Hexagonal Fe2Ni7 from first principles

The starting structure is a calculated one from the Alexandria database (agm003289106).

The geometry is from r2SCAN (VASP, 450 eV cutoff) under symmetry constraints. Values from PBEsol (VASP) and the machine-learned potential PET-OMat-S follow a separate relaxation.

Computing times, on virtual CPUs of a shared AMD EPYC server
Method | k-points | One run
r2SCAN (VASP) | 6×6×14 | not given
PBEsol (VASP) | 6×6×14 | not given
r2SCAN-L (VASP) | 6×6×14 | not given
PET-OMat-S | n/a | under 1 s on 1 CPU
PBEsol+DMFT (w2dynamics) | 14×6×6 | 13 min on 16 CPUs
One run is the wall time to compute the 9-atom cell from scratch, at fixed geometry with those k-points, plus any analysis of its bands, orbitals and charges, which differs between methods. DMFT's k-points and times are for primitive cells, which can have fewer atoms, and one run covers its bands and all the iterations of its loop.

r2SCAN tends to overstate a metal's moments. The density of states is a broadened average over interpolated bands, and can be 20% or more from the value at the Fermi level itself. Bulk Fe2Ni7 was computed with parallel spins. At its relaxed geometry under PBEsol, one antiparallel start ends about 55 meV per magnetic atom higher, and no other order was tried.

The crystal is hexagonal (P-62m). Its primitive cell in POSCAR format:
Fe2Ni7
1.0
-3.3955 0 5.8811
6.7909 0 0
0 2.4462 0
Fe Ni
2 7
Direct
0.3333 0.6667 0
0.6667 0.3333 0
0 0 0.5
0.3061 0 0
0.6939 0.6939 0
0 0.3061 0
0.6418 0 0.5
0.3582 0.3582 0.5
0 0.6418 0.5

Formation energy (eV/atom): r2SCAN gives −0.009, PBEsol gives 0.003, PET-OMat-S gives −0.002
Spin moment per atom (μB): r2SCAN gives 1.16, PBEsol gives 1.05
Volume per atom (Å³): r2SCAN gives 10.86, PBEsol gives 10.63, PET-OMat-S gives 11.07
Bulk modulus (GPa): PET-OMat-S gives 193
Density of states at E_F (states/eV per atom): r2SCAN gives 0.81, PBEsol gives 0.92

It has no band gap in r2SCAN, and the states at the Fermi level are mainly Ni d. Dynamical mean-field theory (PBEsol+DMFT in w2dynamics; U = 6.6 eV and J = 0.82 eV on Fe d; U = 8.5 eV and J = 0.93 eV on Ni d) describes the paramagnet at 600 K. Such results depend on U and J. The paramagnet is a bad metal, in which d electrons of Fe scatter too strongly to form quasiparticles, so it has no mass enhancement. It has unscreened d moments of up to 2.4 μB.

At 0 K, PET-OMat-S finds no imaginary vibration in a supercell of 36 atoms.